Crystal record: Nb4Ta4SiGe3 (Amm2)

Nb4Ta4SiGe3 was built from ZrTaGe (I4/mmm) by replacing 25% of the Ge by Si in an ordered pattern, then replacing Zr by Nb.

PBEsol: plane-wave DFT (our DFT code), gave the structure
HSE06: hybrid DFT (our DFT code), relaxed for itself
MACE-MPA-0: machine-learned potential, relaxed for itself
r2SCAN: meta-GGA DFT (our DFT code), relaxed for itself

Computing times, on virtual CPUs of a shared AMD EPYC server
Method | k-points | One run
PBEsol (our DFT code) | 6×6×6 | 72 s on 1 CPU
rMS-RPBEl (VASP) | 6×6×6 | not given
r2SCAN (our DFT code) | 6×6×6 | 83 s on 1 CPU
HSE06 (our DFT code) | 6×6×6 | 89 s on 8 CPUs
HSE03 (our DFT code) | 6×6×6 | 93 s on 8 CPUs
MACE-MPA-0 | n/a | under 1 s on 1 CPU
One run is the wall time to compute the 12-atom cell from scratch, at fixed geometry with those k-points, plus any analysis of its bands, orbitals and charges, which differs between methods.

HSE06 tends to make a metal's bands too wide and its moments too large, so a GGA is often nearer to measurement. The density of states is a broadened average over interpolated bands, and can be 20% or more from the value at the Fermi level itself.

The crystal is orthorhombic (Amm2). Its primitive cell in POSCAR format:
Nb4Ta4SiGe3
1.0
3.7679 3.7679 0
3.7672 -3.7672 0
-1.884 -1.884 -7.1036
Si Ge Nb Ta
1 3 4 4
Direct
0.6385 0 0.277
0.1404 0.5 0.2807
0.8605 0.5 0.7209
0.3601 0 0.7201
0.8223 0 0.6446
0.3251 0.5 0.6502
0.6749 0.5 0.3498
0.1748 0 0.3496
0.7504 0.2495 0.0018
0.2514 0.7505 0.0018
0.7504 0.7505 0.0018
0.2514 0.2495 0.0018

Method | Formation energy (eV/atom) | Volume per atom (Å³) | Density of states within 0.4 eV of E_F (states/eV per atom) | Highest phonon at Γ (cm⁻¹)
PBEsol | −0.396 | 16.81 | 0.55 | 378
HSE06 | −0.457 | 16.99 | 0.41 | n/a
MACE-MPA-0 | −0.366 | 17.24 | n/a | 361
r2SCAN | −0.405 | 17.12 | 0.50 | 378

It has no band gap in PBEsol, and the states at the Fermi level are mainly Nb d and Ta d. It has none in HSE06 or HSE03 either.

At 0 K, PBEsol finds it unstable, with imaginary vibration at the zone centre (down to 56i cm⁻¹).